Relaxed structures: BiSbSe3

In BiSbSe3 at 8 GPa, every Bi atom was replaced by Sc or In. Each began in the structure of BiSbSe3, and the atoms and the lattice relaxed at 8 GPa within its symmetry.

BiSbSe3 (R3m), at 8 GPa, relaxed in r2SCAN (VASP):
{"group": "R3m", "cell": {"a": 3.959, "c": 26.36}, "sites": [["Bi", "3a", 0, 0, 0.8111], ["Sb", "3a", 0, 0, 0.3951], ["Se", "3a", 0, 0, 0.0012], ["Se", "3a", 0, 0, 0.2082], ["Se", "3a", 0, 0, 0.6094]]}

ScSbSe3 (R3m), at 8 GPa, relaxed in r2SCAN (VASP):
{"group": "R3m", "cell": {"a": 3.773, "c": 27.049}, "sites": [["Sb", "3a", 0, 0, 0.4013], ["Sc", "3a", 0, 0, 0.8101], ["Se", "3a", 0, 0, 0.0038], ["Se", "3a", 0, 0, 0.1933], ["Se", "3a", 0, 0, 0.6165]]}

ScSbSe3 (R3m), at 8 GPa, relaxed in PBEsol (VASP):
{"group": "R3m", "cell": {"a": 3.716, "c": 26.646}, "sites": [["Sb", "3a", 0, 0, 0.598], ["Sc", "3a", 0, 0, 0.1895], ["Se", "3a", 0, 0, 0.386], ["Se", "3a", 0, 0, 0.8039], ["Se", "3a", 0, 0, 0.9976]]}

ScSbSe3 (R3m), at 8 GPa, relaxed in LDA (CP2K):
{"group": "R3m", "cell": {"a": 3.704, "c": 26.419}, "sites": [["Sb", "3a", 0, 0, 0.5972], ["Sc", "3a", 0, 0, 0.1894], ["Se", "3a", 0, 0, 0.3866], ["Se", "3a", 0, 0, 0.8041], ["Se", "3a", 0, 0, 0.9977]]}

InSbSe3 (R3m), at 8 GPa, relaxed in r2SCAN (VASP):
{"group": "R3m", "cell": {"a": 3.937, "c": 25.209}, "sites": [["In", "3a", 0, 0, 0.8117], ["Sb", "3a", 0, 0, 0.4005], ["Se", "3a", 0, 0, 0.0021], ["Se", "3a", 0, 0, 0.2006], ["Se", "3a", 0, 0, 0.6101]]}

InSbSe3 (R3m), at 8 GPa, relaxed in LDA (CP2K):
{"group": "R3m", "cell": {"a": 3.914, "c": 24.431}, "sites": [["In", "3a", 0, 0, 0.1885], ["Sb", "3a", 0, 0, 0.5985], ["Se", "3a", 0, 0, 0.3926], ["Se", "3a", 0, 0, 0.7963], ["Se", "3a", 0, 0, 0.9991]]}
